Relaxed structures: InGaSb2

A uniaxial stress strained InGaSb2 along [0001]. Positive strain is tensile. The atoms and the rest of the lattice relaxed, so that the only stress is the imposed one.

InGaSb2 (P3m1), -1.5% uniaxial strain along [0001], relaxed in PBEsol (VASP):
{"group": "P3m1", "cell": {"a": 4.467, "c": 7.244}, "sites": [["Ga", "1a", 0, 0, 0.4853], ["In", "1c", "2/3", "1/3", 0.9892], ["Sb", "1a", 0, 0, 0.8496], ["Sb", "1c", "2/3", "1/3", 0.3758]]}

InGaSb2 (P3m1), -3% uniaxial strain along [0001], relaxed in PBEsol (VASP):
{"group": "P3m1", "cell": {"a": 4.485, "c": 7.134}, "sites": [["Ga", "1c", "2/3", "1/3", 0.5168], ["In", "1b", "1/3", "2/3", 0.0124], ["Sb", "1b", "1/3", "2/3", 0.6221], ["Sb", "1c", "2/3", "1/3", 0.1486]]}

InGaSb2 (P3m1), -4.5% uniaxial strain along [0001], relaxed in PBEsol (VASP):
{"group": "P3m1", "cell": {"a": 4.501, "c": 7.023}, "sites": [["Ga", "1b", "1/3", "2/3", 0.4814], ["In", "1c", "2/3", "1/3", 0.9857], ["Sb", "1b", "1/3", "2/3", 0.8532], ["Sb", "1c", "2/3", "1/3", 0.3797]]}

InGaSb2 (P3m1), -4.5% uniaxial strain along [0001], other dimensions held, relaxed in PBEsol (VASP):
{"group": "P3m1", "cell": {"a": 4.453, "c": 7.023}, "sites": [["Ga", "1a", 0, 0, 0.4819], ["In", "1c", "2/3", "1/3", 0.9871], ["Sb", "1a", 0, 0, 0.8519], ["Sb", "1c", "2/3", "1/3", 0.3791]]}
